Crystal record: Ag4CuSi (P4/mmm)

Ag4CuSi was modelled from Au4CuSi (P4/mmm) by replacing Au by Ag.

Method
We optimised the atoms and lattice with plane-wave r2SCAN in our DFT code, keeping the symmetry. For comparison we relaxed it with the hybrid HSE06 (our DFT code).

Computing times, on virtual CPUs of a shared AMD EPYC server
Method | k-points | One run
r2SCAN (our DFT code) | 8×8×6 | 42 s on 1 CPU
r2SCAN+SOC (our DFT code) | 8×8×6 | 56 s on 2 CPUs
HSE06 (our DFT code) | 7×7×5 | 47 s on 4 CPUs
HISS (our DFT code) | 7×7×5 | 38 s on 4 CPUs
One run is the wall time to compute the 6-atom cell from scratch, at fixed geometry with those k-points, plus any analysis of its bands, orbitals and charges, which differs between methods.

The plasma energy is the unscreened one, from the bands' slopes on the Fermi surface, which was sampled on a fine grid of its own, and not on the k-mesh. It is not the plasmon's energy, which is shifted by transitions between bands. Among metals that have been measured, Drude fits to optical data mostly come within 10% of such values for simple and noble metals. They are up to about 40% lower for transition metals and their compounds, and lower still for strongly correlated ones. The mean over directions is a root mean square. The resistivity is only the part that phonons cause in a perfect, ordered crystal, by the Boltzmann equation with harmonic phonons and no thermal expansion. In tests, half of 74 compounds measured 1.1 to 2 times r2SCAN's value, or 1.2 to 2.1 times PBEsol's, in part from their defects. A quarter measured more, carbides often several times as much, and a few about a third less than was computed. The mean over directions is the inverse of the mean conductivity, and is near a polycrystal's value. HSE06 tends to make a metal's bands too wide and its moments too large, so a GGA is often nearer to measurement.

Structure
The crystal is tetragonal (P4/mmm). Its primitive cell in POSCAR format:
Ag4CuSi
1.0
4.2773 0 0
0 4.2773 0
0 0 5.9001
Si Cu Ag
1 1 4
Direct
0.5 0.5 0.5
0 0 0
0 0.5 0.2521
0 0.5 0.7479
0.5 0 0.2521
0.5 0 0.7479

Stability
At 0 K, r2SCAN finds no imaginary vibration in a supercell of 108 atoms. In r2SCAN it is unstable against its elements.

Properties
Method | Formation energy (eV/atom) | Volume per atom (Å³) | Resistivity from phonons at 300 K (mean over directions), in μΩ cm | Drude plasma energy (mean over directions), in eV
r2SCAN | 0.309 | 17.99 | 10.7 | 6.30
HSE06 | 0.314 | 18.54 | n/a | n/a

It has no band gap in r2SCAN. It has none in HSE06 or HISS either. GAM in the program VASP has no result, as it relaxes the parent to another structure.